Relaxed structures: Ge4Si3C

In Ge4Si3C, one Ge atom in 16 (site 2 of 4) was replaced by Al, P or As. All runs used one cell of 32 atoms, in which the atoms and the lattice relaxed.

Ge4Si3C (R3m), relaxed in PBEsol (GPAW):
{"group": "R3m", "cell": {"a": 3.776, "c": 37.049}, "sites": [["C", "3a", 0, 0, 0.8102], ["Ge", "3a", 0, 0, 0.0025], ["Ge", "3a", 0, 0, 0.0683], ["Ge", "3a", 0, 0, 0.2476], ["Ge", "3a", 0, 0, 0.4925], ["Si", "3a", 0, 0, 0.3123], ["Si", "3a", 0, 0, 0.5575], ["Si", "3a", 0, 0, 0.7592]]}

Ge4Si3C (R3m), relaxed in r2SCAN (GPAW):
{"group": "R3m", "cell": {"a": 3.782, "c": 37.0}, "sites": [["C", "3a", 0, 0, 0.1901], ["Ge", "3a", 0, 0, 0.5072], ["Ge", "3a", 0, 0, 0.7524], ["Ge", "3a", 0, 0, 0.9317], ["Ge", "3a", 0, 0, 0.9976], ["Si", "3a", 0, 0, 0.2412], ["Si", "3a", 0, 0, 0.4422], ["Si", "3a", 0, 0, 0.6875]]}

Al substituting for Ge (site 2 of 4) in Ge4Si3C (R3m), 1 in 16, relaxed in PBEsol (GPAW):
{"group": "R3m", "cell": {"a": 7.527, "c": 37.39}, "sites": [["Al", "3a", 0, 0, 0.7505], ["C", "3a", 0, 0, 0.1904], ["C", "9b", 0.0008, 0.5004, 0.1902], ["Ge", "3a", 0, 0, 0.5071], ["Ge", "3a", 0, 0, 0.9321], ["Ge", "3a", 0, 0, 0.9976], ["Ge", "9b", 0.0006, 0.5003, 0.997], ["Ge", "9b", 0.0014, 0.5007, 0.9319], ["Ge", "9b", 0.0031, 0.5016, 0.7527], ["Ge", "9b", 0.168, 0.3359, 0.8406], ["Si", "3a", 0, 0, 0.2405], ["Si", "3a", 0, 0, 0.4423], ["Si", "3a", 0, 0, 0.6864], ["Si", "9b", 0.0004, 0.5002, 0.2407], ["Si", "9b", 0.0028, 0.5014, 0.4433], ["Si", "9b", 0.1669, 0.3339, 0.0215]]}

P substituting for Ge (site 2 of 4) in Ge4Si3C (R3m), 1 in 16, relaxed in PBEsol (GPAW):
{"group": "R3m", "cell": {"a": 7.544, "c": 36.827}, "sites": [["C", "3a", 0, 0, 0.8117], ["C", "9b", 0.0062, 0.5031, 0.8103], ["Ge", "3a", 0, 0, 0.0024], ["Ge", "3a", 0, 0, 0.0682], ["Ge", "3a", 0, 0, 0.4908], ["Ge", "9b", 0.0004, 0.5002, 0.069], ["Ge", "9b", 0.004, 0.502, 0.2479], ["Ge", "9b", 0.167, 0.334, 0.3358], ["Ge", "9b", 0.1711, 0.3421, 0.825], ["P", "3a", 0, 0, 0.248], ["Si", "3a", 0, 0, 0.3118], ["Si", "3a", 0, 0, 0.5561], ["Si", "3a", 0, 0, 0.7599], ["Si", "9b", 0.0013, 0.5007, 0.7589], ["Si", "9b", 0.1667, 0.3334, 0.6459], ["Si", "9b", 0.1693, 0.3387, 0.8908]]}

As substituting for Ge (site 2 of 4) in Ge4Si3C (R3m), 1 in 16, relaxed in PBEsol (GPAW):
{"group": "R3m", "cell": {"a": 7.566, "c": 36.954}, "sites": [["As", "3a", 0, 0, 0.752], ["C", "3a", 0, 0, 0.189], ["C", "9b", 0.1684, 0.3368, 0.5231], ["Ge", "3a", 0, 0, 0.509], ["Ge", "3a", 0, 0, 0.9314], ["Ge", "3a", 0, 0, 0.9973], ["Ge", "9b", 0, 0.5, 0.9309], ["Ge", "9b", 0.0028, 0.5014, 0.9972], ["Ge", "9b", 0.0051, 0.5026, 0.5088], ["Ge", "9b", 0.1686, 0.3372, 0.0854], ["Si", "3a", 0, 0, 0.2404], ["Si", "3a", 0, 0, 0.4438], ["Si", "3a", 0, 0, 0.686], ["Si", "9b", 0.0008, 0.5004, 0.6873], ["Si", "9b", 0.167, 0.3341, 0.5744], ["Si", "9b", 0.1687, 0.3375, 0.7767]]}

As substituting for Ge (site 2 of 4) in Ge4Si3C (R3m), 1 in 16, relaxed in r2SCAN (GPAW):
{"group": "R3m", "cell": {"a": 7.58, "c": 36.929}, "sites": [["As", "3a", 0, 0, 0.752], ["C", "3a", 0, 0, 0.1893], ["C", "9b", 0.1684, 0.3369, 0.5233], ["Ge", "3a", 0, 0, 0.5086], ["Ge", "3a", 0, 0, 0.9315], ["Ge", "3a", 0, 0, 0.9974], ["Ge", "9b", 0.0026, 0.5013, 0.9973], ["Ge", "9b", 0.0051, 0.5025, 0.5085], ["Ge", "9b", 0.1667, 0.3334, 0.2643], ["Ge", "9b", 0.1684, 0.3369, 0.0854], ["Si", "3a", 0, 0, 0.2408], ["Si", "3a", 0, 0, 0.4434], ["Si", "3a", 0, 0, 0.6858], ["Si", "9b", 0.0007, 0.5004, 0.6872], ["Si", "9b", 0.1671, 0.3342, 0.5746], ["Si", "9b", 0.1687, 0.3375, 0.7764]]}
